Tetragonal PVO4 from first principles

The starting structure is that of BVO4 (I-4), with B replaced by P.

Structure relaxed by PBE in the program Quantum ESPRESSO. Relaxed separately: the machine-learned potential PET-OMat-S.

Computing times, on virtual CPUs of a shared server
Method | k-points | One run
PBE (Quantum ESPRESSO) | 6×6×6 | 2.6 min on 4 CPUs
PET-OMat-S | n/a | under 1 s on 1 CPU
One run is the wall time to compute the 6-atom cell from scratch, at fixed geometry with those k-points, plus any analysis of its bands, orbitals and charges, which differs between methods.

The formation energy's elemental references include orthorhombic P. Bulk PVO4 was computed with parallel spins. At its relaxed geometry under PBE, one antiparallel start ends within 15 meV per magnetic atom, so the true order is left open.

Property | PBE | PET-OMat-S
Band gap (eV) | 0.95 | n/a
Formation energy (eV/atom) | −2.169 | n/a
Spin moment per atom (μB) | 0.33 | n/a
Volume per atom (Å³) | 17.42 | 17.99
Bulk modulus (GPa) | 18 | 14
Shear modulus (GPa) | 9 | 9
Highest TO phonon at Γ (cm⁻¹) | 987 | 992

In PBE the valence edge is mainly V d; the conduction edge is mainly V d. In GPAW, PBE gives a band gap of 1.05 eV.

At 0 K, PBE finds no imaginary vibration at the zone centre, though PBE in the program GPAW finds almost no stiffness against one strain.

The crystal is tetragonal (I-4). Its primitive cell in JSON:
{"lattice_angstrom": [[-2.6171, 2.6171, 3.8157], [2.6171, -2.6171, 3.8157], [2.6171, 2.6171, -3.8157]], "species": ["O", "O", "O", "O", "P", "V"], "fractional": [[0.1471, 0.7541, 0.1712], [0.0241, 0.8529, 0.6071], [0.583, 0.9759, 0.8288], [0.2459, 0.417, 0.3929], [0.25, 0.75, 0.5], [0.0, 0.0, 0.0]]}

V has 4 O at 1.89 Å; P has 4 O at 1.55 Å.